Relaxed structures: Mg2Zn2S3Te

Films of Mg2Zn2S3Te with (010) faces were cut to different thicknesses. Each has the bulk's composition, and bare surfaces. Indices refer to the conventional cell of the ordered crystal (Cm). The in-plane lattice was held at the bulk's, and all atoms relaxed.

Mg2Zn2S3Te (Cm), relaxed in HSE06:
{"group": "Cm", "cell": {"a": 13.401, "b": 4.034, "c": 7.068, "beta": 100.31}, "sites": [["Mg", "2a", 0.2718, 0.5, 0.2624], ["Mg", "2a", 0.485, 0.5, 0.9601], ["S", "2a", 0.0645, 0, 0.6787], ["S", "2a", 0.3007, 0.5, 0.921], ["S", "2a", 0.3207, 0, 0.4628], ["Te", "2a", 0.0629, 0.5, 0.1954], ["Zn", "2a", 0.2445, 0, 0.7472], ["Zn", "2a", 0.4998, 0, 0.5223]]}

Mg2Zn2S3Te (Cm), relaxed in PBEsol:
{"group": "Cm", "cell": {"a": 13.271, "b": 3.993, "c": 7.034, "beta": 100.31}, "sites": [["Mg", "2a", 0.2732, 0.5, 0.2634], ["Mg", "2a", 0.4842, 0.5, 0.9571], ["S", "2a", 0.0654, 0, 0.676], ["S", "2a", 0.2985, 0.5, 0.9188], ["S", "2a", 0.3217, 0, 0.4675], ["Te", "2a", 0.0624, 0.5, 0.1968], ["Zn", "2a", 0.0002, 0.5, 0.5233], ["Zn", "2a", 0.2444, 0, 0.747]]}

Mg2Zn2S3Te (Cm), relaxed in r2SCAN+rVV10:
{"group": "Cm", "cell": {"a": 13.307, "b": 4.007, "c": 7.027, "beta": 100.42}, "sites": [["Mg", "2a", 0.2725, 0.5, 0.2631], ["Mg", "2a", 0.4844, 0.5, 0.9585], ["S", "2a", 0.065, 0, 0.6776], ["S", "2a", 0.2994, 0.5, 0.9196], ["S", "2a", 0.3214, 0, 0.4655], ["Te", "2a", 0.0627, 0.5, 0.1961], ["Zn", "2a", 0.0003, 0.5, 0.523], ["Zn", "2a", 0.2443, 0, 0.7467]]}

The (010) surface of Mg2Zn2S3Te (Cm), 4.0 Å film, relaxed in HSE06:
16
Lattice="7.0683 -0.0028 0 -2.3932 13.1854 0 0 0 14.9967" pbc="T T F"
Te 1.403 0.801 5.79
S 6.009 4.315 6.3
S 3.65 7.653 6.67
S 1.436 10.808 6.694
Mg 0.979 3.257 6.896
Zn 1.039 13.033 7.049
Mg 5.565 6.397 7.342
Zn 4.519 3.169 7.542
Zn 3.322 9.761 7.454
Mg 4.368 12.989 7.654
Zn 2.236 6.44 7.948
Mg -0.217 9.85 8.101
S 4.847 1.061 8.327
S 2.632 4.215 8.303
S 4.812 10.908 8.697
Te 0.207 7.393 9.207

The (010) surface of Mg2Zn2S3Te (Cm), 4.0 Å film, relaxed in PBEsol:
16
Lattice="7.0337 0.0002 0 -2.376 13.0564 0 0 0 14.9967" pbc="T T F"
Te 1.408 0.779 5.818
S 5.976 4.249 6.27
S 3.617 7.601 6.622
S 1.475 10.737 6.675
Mg 0.983 3.224 6.949
Zn 1.039 12.926 7.097
Mg 5.495 6.306 7.359
Zn 4.507 3.141 7.535
Zn 3.319 9.669 7.462
Mg 4.307 12.834 7.638
Zn 2.227 6.398 7.9
Mg -0.205 9.753 8.048
S 2.663 4.209 8.322
S 4.805 1.072 8.375
S 4.788 10.777 8.726
Te 0.22 7.307 9.179

The (010) surface of Mg2Zn2S3Te (Cm), 4.0 Å film, relaxed in r2SCAN:
16
Lattice="7.0505 -0.0074 0 -2.3958 13.1407 0 0 0 14.9967" pbc="T T F"
Te 1.406 0.786 5.793
S 5.99 4.288 6.29
S 3.626 7.636 6.666
S 1.446 10.784 6.702
Mg 0.981 3.243 6.901
Zn 1.025 12.994 7.062
Mg 5.523 6.355 7.356
Zn 4.509 3.156 7.533
Zn 3.311 9.726 7.464
Mg 4.325 12.925 7.64
Zn 2.223 6.424 7.935
Mg -0.217 9.814 8.096
S 4.824 1.066 8.331
S 2.643 4.214 8.295
S 4.792 10.858 8.706
Te 0.208 7.356 9.204

The (010) surface of Mg2Zn2S3Te (Cm), 6.0 Å film, relaxed in HSE06:
24
Lattice="7.0683 -0.0028 0 -2.3932 13.1854 0 0 0 16.9934" pbc="T T F"
Te 1.304 0.767 6.079
S 5.82 4.035 6.473
S 3.41 7.502 6.452
S 1.374 10.829 6.471
Mg 5.472 6.362 6.671
Mg 1.02 3.364 6.801
Zn 1.169 13.053 6.89
Zn 3.297 9.725 6.95
Mg 0.056 0.003 8.497
S 4.84 0.949 8.497
Zn 4.819 3.366 8.497
S 2.544 4.261 8.497
Zn 2.584 6.667 8.497
Te 0.08 7.463 8.497
Mg 0.13 10.197 8.497
S 4.75 10.712 8.497
Zn 3.297 9.725 10.043
Zn 1.169 13.053 10.103
Mg 1.02 3.364 10.192
Mg 5.472 6.362 10.322
S 5.82 4.035 10.521
S 3.41 7.502 10.542
S 1.374 10.829 10.523
Te 1.304 0.767 10.914

The (010) surface of Mg2Zn2S3Te (Cm), 6.0 Å film, relaxed in PBEsol:
24
Lattice="7.0337 0.0002 0 -2.376 13.0564 0 0 0 16.9934" pbc="T T F"
Te 1.319 0.744 6.08
S 5.776 3.965 6.47
S 3.356 7.437 6.455
S 1.381 10.733 6.462
Mg 5.422 6.295 6.698
Mg 1.029 3.339 6.818
Zn 1.169 12.925 6.942
Zn 3.265 9.628 6.998
Mg 0.073 0.018 8.497
S 4.822 0.964 8.497
Zn 4.816 3.349 8.497
S 2.575 4.241 8.497
Zn 2.591 6.614 8.497
Te 0.096 7.381 8.497
Mg 0.145 10.114 8.497
S 4.728 10.602 8.497
Zn 3.265 9.628 9.995
Zn 1.169 12.925 10.051
Mg 1.029 3.339 10.175
Mg 5.422 6.295 10.295
S 5.776 3.965 10.524
S 3.356 7.437 10.538
S 1.381 10.733 10.531
Te 1.319 0.744 10.913

The (010) surface of Mg2Zn2S3Te (Cm), 6.0 Å film, relaxed in r2SCAN:
24
Lattice="7.0505 -0.0074 0 -2.3958 13.1407 0 0 0 16.9934" pbc="T T F"
Te 1.315 0.756 6.077
S 5.792 4.004 6.475
S 3.382 7.481 6.458
S 1.377 10.797 6.473
Mg 5.443 6.333 6.672
Mg 1.02 3.355 6.797
Zn 1.157 13.004 6.915
Zn 3.274 9.685 6.977
Mg 0.059 0.007 8.497
S 4.828 0.953 8.497
Zn 4.804 3.356 8.497
S 2.545 4.252 8.497
Zn 2.575 6.647 8.497
Te 0.076 7.429 8.497
Mg 0.128 10.162 8.497
S 4.733 10.668 8.497
Zn 3.274 9.685 10.017
Zn 1.157 13.004 10.078
Mg 1.02 3.355 10.196
Mg 5.443 6.333 10.321
S 5.792 4.004 10.519
S 3.382 7.481 10.535
S 1.377 10.797 10.52
Te 1.315 0.756 10.916

The (010) surface of Mg2Zn2S3Te (Cm), 8.0 Å film, relaxed in HSE06:
32
Lattice="7.0683 -0.0028 0 -2.3932 13.1854 0 0 0 18.9901" pbc="T T F"
Te 1.3 0.778 5.861
S 5.846 4.039 6.49
S 3.43 7.49 6.481
S 1.37 10.834 6.482
Mg 5.481 6.35 6.828
Mg 0.993 3.267 6.932
Zn 1.054 13.056 6.925
Zn 3.246 9.678 7.072
Mg 4.573 13.098 8.105
Zn 4.771 3.323 8.406
Mg 0.073 10.193 8.415
S 4.759 0.92 8.504
S 2.552 4.252 8.517
Zn 2.574 6.629 8.458
Te 0.086 7.456 8.646
S 4.698 10.686 8.554
Te 1.282 0.864 10.344
S 5.895 4.093 10.436
Zn 3.771 0.037 10.532
S 3.562 7.512 10.487
S 1.355 10.844 10.473
Mg 1.27 3.6 10.576
Zn 3.574 9.916 10.584
Mg 5.77 6.506 10.885
Zn 4.443 3.085 11.919
Zn 2.251 6.463 12.065
Mg -0.203 9.86 12.058
Mg 4.285 12.942 12.162
S 4.627 0.897 12.509
S 2.567 4.242 12.508
S 4.649 10.632 12.5
Te 0.103 7.371 13.129

The (010) surface of Mg2Zn2S3Te (Cm), 8.0 Å film, relaxed in PBEsol:
32
Lattice="7.0337 0.0002 0 -2.376 13.0564 0 0 0 18.9901" pbc="T T F"
Te 1.322 0.758 5.851
S 5.804 3.972 6.51
S 3.379 7.422 6.5
S 1.398 10.749 6.47
Mg 5.426 6.276 6.911
Mg 0.987 3.212 7.003
Zn 1.049 12.934 6.975
Zn 3.221 9.58 7.121
Mg 4.545 12.966 8.068
Zn 4.752 3.297 8.425
Mg 0.094 10.118 8.402
S 4.73 0.929 8.522
S 2.572 4.232 8.541
Zn 2.567 6.579 8.477
S 4.68 10.57 8.569
Te 0.098 7.388 8.697
Te 1.286 0.86 10.293
S 5.868 4.042 10.421
S 1.384 10.76 10.449
Zn 3.755 0.051 10.513
S 3.542 7.457 10.469
Mg 1.282 3.59 10.589
Zn 3.564 9.825 10.565
Mg 5.733 6.438 10.922
Zn 4.409 3.052 11.869
Zn 2.237 6.406 12.015
Mg -0.201 9.74 11.987
Mg 4.238 12.804 12.08
S 4.567 0.894 12.49
S 2.586 4.22 12.521
S 4.616 10.5 12.48
Te 0.134 7.286 13.139

The (010) surface of Mg2Zn2S3Te (Cm), 8.0 Å film, relaxed in r2SCAN:
32
Lattice="7.0505 -0.0074 0 -2.3958 13.1407 0 0 0 18.9901" pbc="T T F"
Te 1.313 0.765 5.862
S 5.816 4.005 6.494
S 3.401 7.47 6.49
S 1.377 10.805 6.49
Mg 5.448 6.316 6.834
Mg 0.993 3.257 6.927
Zn 1.043 13.009 6.949
Zn 3.225 9.639 7.099
Mg 4.55 13.049 8.104
Zn 4.755 3.309 8.413
Mg 0.073 10.161 8.419
S 4.742 0.921 8.512
S 2.553 4.244 8.514
Zn 2.565 6.611 8.464
Te 0.083 7.425 8.643
S 4.678 10.639 8.563
Te 1.281 0.855 10.347
S 5.876 4.069 10.427
Zn 3.763 0.041 10.526
S 3.544 7.491 10.478
S 1.355 10.815 10.476
Mg 1.27 3.591 10.571
Zn 3.557 9.88 10.577
Mg 5.748 6.479 10.886
Zn 4.423 3.069 11.891
Zn 2.241 6.438 12.042
Mg -0.205 9.828 12.063
Mg 4.25 12.886 12.156
S 4.599 0.899 12.5
S 2.575 4.235 12.5
S 4.618 10.575 12.496
Te 0.115 7.335 13.128

The (010) surface of Mg2Zn2S3Te (Cm), 10.0 Å film, relaxed in HSE06:
40
Lattice="7.0683 -0.0028 0 -2.3932 13.1854 0 0 0 20.9869" pbc="T T F"
Te 1.291 0.752 5.933
S 5.792 3.961 6.501
S 3.39 7.488 6.45
S 1.36 10.829 6.506
Mg 5.414 6.285 6.644
Mg 0.97 3.268 6.909
Zn 1.072 13.043 6.948
Zn 3.246 9.678 7.049
Mg 4.61 13.112 8.226
Te 0.054 7.439 8.365
S 4.773 0.911 8.525
Zn 4.759 3.302 8.478
S 2.538 4.255 8.491
Zn 2.541 6.636 8.452
Mg 0.075 10.175 8.461
S 4.703 10.677 8.546
Zn 3.801 0.024 10.493
Te 1.287 0.851 10.493
Mg 1.25 3.628 10.493
S 5.843 4.05 10.493
Mg 5.68 6.494 10.493
S 3.463 7.505 10.493
Zn 3.562 9.916 10.493
S 1.351 10.843 10.493
S 4.703 10.677 12.441
S 4.773 0.911 12.462
Zn 4.759 3.302 12.508
S 2.538 4.255 12.496
Zn 2.541 6.636 12.535
Mg 0.075 10.175 12.526
Te 0.054 7.439 12.622
Mg 4.61 13.112 12.76
Zn 3.246 9.678 13.938
Zn 1.072 13.043 14.038
Mg 0.97 3.268 14.078
Mg 5.414 6.285 14.343
S 5.792 3.961 14.486
S 3.39 7.488 14.537
S 1.36 10.829 14.48
Te 1.291 0.752 15.054

The (010) surface of Mg2Zn2S3Te (Cm), 10.0 Å film, relaxed in PBEsol:
40
Lattice="7.0337 0.0002 0 -2.376 13.0564 0 0 0 20.9869" pbc="T T F"
Te 1.307 0.723 5.95
S 5.749 3.878 6.52
S 3.343 7.428 6.475
S 1.374 10.735 6.515
Mg 5.357 6.201 6.699
Mg 0.973 3.223 6.964
Zn 1.068 12.914 7.018
Zn 3.219 9.585 7.113
Mg 4.59 12.99 8.234
Te 0.068 7.356 8.376
Zn 4.748 3.275 8.503
S 2.568 4.237 8.504
Zn 2.543 6.588 8.473
Mg 0.086 10.089 8.473
S 4.742 0.918 8.558
S 4.678 10.563 8.577
Zn 3.78 0.032 10.493
Te 1.291 0.854 10.493
Mg 1.261 3.631 10.493
S 5.812 4 10.493
Mg 5.637 6.442 10.493
S 3.423 7.453 10.493
Zn 3.539 9.825 10.493
S 1.367 10.752 10.493
S 4.742 0.918 12.429
S 4.678 10.563 12.41
Zn 4.748 3.275 12.484
S 2.568 4.237 12.483
Zn 2.543 6.588 12.514
Mg 0.086 10.089 12.514
Te 0.068 7.356 12.611
Mg 4.59 12.99 12.752
Zn 3.219 9.585 13.873
Mg 0.973 3.223 14.023
Zn 1.068 12.914 13.969
Mg 5.357 6.201 14.288
S 5.749 3.878 14.467
S 3.343 7.428 14.512
S 1.374 10.735 14.472
Te 1.307 0.723 15.037

The (010) surface of Mg2Zn2S3Te (Cm), 10.0 Å film, relaxed in r2SCAN:
40
Lattice="7.0505 -0.0074 0 -2.3958 13.1407 0 0 0 20.9869" pbc="T T F"
Te 1.304 0.738 5.936
S 5.764 3.925 6.511
S 3.367 7.469 6.465
S 1.368 10.799 6.515
Mg 5.383 6.249 6.654
Mg 0.971 3.255 6.91
Zn 1.061 12.995 6.976
Zn 3.227 9.641 7.08
Mg 4.585 13.062 8.228
Te 0.051 7.407 8.364
S 4.755 0.911 8.538
Zn 4.742 3.287 8.489
S 2.539 4.248 8.493
Zn 2.532 6.619 8.46
Mg 0.074 10.142 8.464
S 4.683 10.631 8.56
Zn 3.789 0.025 10.493
Te 1.287 0.848 10.493
Mg 1.247 3.624 10.493
S 5.817 4.026 10.493
Mg 5.654 6.47 10.493
S 3.438 7.484 10.493
Zn 3.541 9.878 10.493
S 1.35 10.811 10.493
S 4.755 0.911 12.449
S 4.683 10.631 12.427
Zn 4.742 3.287 12.497
S 2.539 4.248 12.494
Zn 2.532 6.619 12.527
Mg 0.074 10.142 12.522
Te 0.051 7.407 12.622
Mg 4.585 13.062 12.759
Zn 3.227 9.641 13.906
Zn 1.061 12.995 14.011
Mg 0.971 3.255 14.076
Mg 5.383 6.249 14.333
S 5.764 3.925 14.476
S 3.367 7.469 14.522
S 1.368 10.799 14.472
Te 1.304 0.738 15.051

The (010) surface of Mg2Zn2S3Te (Cm), 10.0 Å film, relaxed in r2SCAN+rVV10:
40
Lattice="7.0267 -0.0087 0 -2.3901 13.0909 0 0 0 20.9869" pbc="T T F"
Te 1.298 0.732 5.941
S 5.737 3.899 6.512
S 3.347 7.436 6.466
S 1.361 10.758 6.518
Mg 5.364 6.223 6.654
Mg 0.969 3.245 6.915
Zn 1.056 12.949 6.988
Zn 3.214 9.602 7.091
Mg 4.57 13.014 8.23
Te 0.048 7.377 8.371
S 4.741 0.909 8.546
Zn 4.726 3.275 8.496
S 2.533 4.233 8.499
Zn 2.525 6.595 8.466
Mg 0.073 10.106 8.469
S 4.667 10.589 8.567
Zn 3.778 0.025 10.493
Te 1.283 0.844 10.493
Mg 1.242 3.613 10.493
S 5.797 4.008 10.493
Mg 5.63 6.445 10.493
S 3.422 7.458 10.493
Zn 3.528 9.842 10.493
S 1.345 10.768 10.493
S 4.741 0.909 12.44
S 4.667 10.589 12.42
Zn 4.726 3.275 12.491
S 2.533 4.233 12.488
Zn 2.525 6.595 12.52
Mg 0.073 10.106 12.518
Te 0.048 7.377 12.616
Mg 4.57 13.014 12.757
Zn 3.214 9.602 13.896
Zn 1.056 12.949 13.999
Mg 0.969 3.245 14.072
Mg 5.364 6.223 14.333
S 5.737 3.899 14.475
S 3.347 7.436 14.52
S 1.361 10.758 14.469
Te 1.298 0.732 15.046
